Monoclinic Tm3FeP3 from first principles

The starting structure is that of Tm3FeSi3 (C2/m), with Si replaced by P.

VASP relaxed the atoms and the lattice in PBE, with PBE PAW potentials (P, Fe_pv, Tm_3), a 520 eV cutoff, Gaussian smearing of 0.1 eV and 8×8×2 k-points along the computed cell's own vectors. The spins are collinear and spin–orbit coupling is left out, so no moment has an orbital part. An atom's moment is the part within a sphere round it, so the atoms' moments needn't add up to the cell's.

Computing times, on virtual CPUs of a shared Intel Xeon server
Method | k-points | Work | Runs | Total CPU time
PBE (VASP) | 8×8×2 | 1 cell of 14 atoms, relaxed | 6 | 5.6 h
A total includes any relaxation, mostly from another method's geometry, and further runs for band edges, spin states, other properties or references, whose cells and meshes can differ.

The 4f electrons of Tm are frozen in the core, as in Tm³⁺, so no computed moment includes theirs. By Hund's rules the free ion has 7 μB, from spin and orbit together, and a crystal's field can lower that. The PBE formation energy is against the pure elements, each relaxed by the same method, and has no fitted corrections. In a test on known compounds, such values lay typically 0.05 eV per atom from measured enthalpies, and over 0.18 in one case of ten. It doesn't show whether the crystal is stable against other compounds.

The crystal is monoclinic, C2/m (No. 12), with a = 10.492 Å, b = 3.825 Å, c = 13.805 Å, β = 112.0°. These and the sites are of the conventional cell, and the computed one has 14 atoms.

Element | Site | Position | Spin moment in PBE, without the 4f electrons of Tm (μB)
P | 4i | 0.3967, 0, 0.5531 | 0.00
P | 4i | 0.0745, 0, 0.9233 | 0.00
P | 4i | 0.2254, 0, 0.2544 | 0.00
Fe | 4i | 0.1858, 0, 0.4215 | 0.00
Tm | 4i | 0.4991, 0, 0.2331 | 0.00
Tm | 4i | 0.1264, 0, 0.6118 | 0.00
Tm | 4i | 0.6710, 0, 0.0812 | 0.00

Net spin moment of the 14-atom cell, without the 4f electrons of Tm: PBE gives 0.00 μB
Formation energy: PBE gives −1.171 eV/atom
Volume: PBE gives 18.34 Å³ per atom

In PBE the state given has no atom with a moment of 0.1 μB or more, and no gap or one of under 0.1 eV. Its spins started with sizes of 3 μB on Fe. The crystal was first relaxed from a start with parallel spins, and two other patterns of signs were then tried at that geometry. Both ended with much the same moments as the first. An order that wasn't tried may lie lower. The relaxation kept the symmetry of the atoms and their starting spins. Any distortions of under 0.02 Å were then averaged out.